Relaxed structures: PdNiSn2

Biaxial strain was applied to PdNiSn2 in the (001) plane. Positive strain is tensile. The atoms and the rest of the lattice relaxed, so that the only stress is the imposed one.

PdNiSn2 (P4mm), +1.5% biaxial strain in the (001) plane, relaxed in r2SCAN (VASP):
{"group": "P4mm", "cell": {"a": 3.715, "c": 5.324}, "sites": [["Ni", "1b", 0.5, 0.5, 0.33], ["Pd", "1a", 0, 0, 0.6643], ["Sn", "1a", 0, 0, 0.1778], ["Sn", "1b", 0.5, 0.5, 0.8279]]}

PdNiSn2 (P4mm), +1.5% biaxial strain in the (001) plane, relaxed in PBEsol (VASP):
{"group": "P4mm", "cell": {"a": 3.671, "c": 5.314}, "sites": [["Ni", "1b", 0.5, 0.5, 0.3338], ["Pd", "1a", 0, 0, 0.6609], ["Sn", "1a", 0, 0, 0.1766], ["Sn", "1b", 0.5, 0.5, 0.8287]]}

PdNiSn2 (P4mm), +3% biaxial strain in the (001) plane, relaxed in r2SCAN (VASP):
{"group": "P4mm", "cell": {"a": 3.769, "c": 5.286}, "sites": [["Ni", "1b", 0.5, 0.5, 0.3291], ["Pd", "1a", 0, 0, 0.6663], ["Sn", "1a", 0, 0, 0.1776], ["Sn", "1b", 0.5, 0.5, 0.827]]}

PdNiSn2 (P4mm), +3% biaxial strain in the (001) plane, relaxed in PBEsol (VASP):
{"group": "P4mm", "cell": {"a": 3.725, "c": 5.276}, "sites": [["Ni", "1b", 0.5, 0.5, 0.3326], ["Pd", "1a", 0, 0, 0.6632], ["Sn", "1a", 0, 0, 0.1765], ["Sn", "1b", 0.5, 0.5, 0.8278]]}

PdNiSn2 (P4mm), +4.5% biaxial strain in the (001) plane, relaxed in r2SCAN (VASP):
{"group": "P4mm", "cell": {"a": 3.824, "c": 5.253}, "sites": [["Ni", "1b", 0.5, 0.5, 0.3283], ["Pd", "1a", 0, 0, 0.668], ["Sn", "1a", 0, 0, 0.1775], ["Sn", "1b", 0.5, 0.5, 0.8261]]}

PdNiSn2 (P4mm), +4.5% biaxial strain in the (001) plane, relaxed in PBEsol (VASP):
{"group": "P4mm", "cell": {"a": 3.78, "c": 5.242}, "sites": [["Ni", "1b", 0.5, 0.5, 0.3316], ["Pd", "1a", 0, 0, 0.6651], ["Sn", "1a", 0, 0, 0.1764], ["Sn", "1b", 0.5, 0.5, 0.8269]]}

PdNiSn2 (P4mm), +4.5% biaxial strain in the (001) plane, other dimensions held, relaxed in r2SCAN (VASP):
{"group": "P4mm", "cell": {"a": 3.824, "c": 5.366}, "sites": [["Ni", "1b", 0.5, 0.5, 0.3245], ["Pd", "1a", 0, 0, 0.6705], ["Sn", "1a", 0, 0, 0.1807], ["Sn", "1b", 0.5, 0.5, 0.8244]]}

PdNiSn2 (P4mm), +4.5% biaxial strain in the (001) plane, other dimensions held, relaxed in PBEsol (VASP):
{"group": "P4mm", "cell": {"a": 3.78, "c": 5.358}, "sites": [["Ni", "1b", 0.5, 0.5, 0.3287], ["Pd", "1a", 0, 0, 0.6668], ["Sn", "1a", 0, 0, 0.1795], ["Sn", "1b", 0.5, 0.5, 0.825]]}
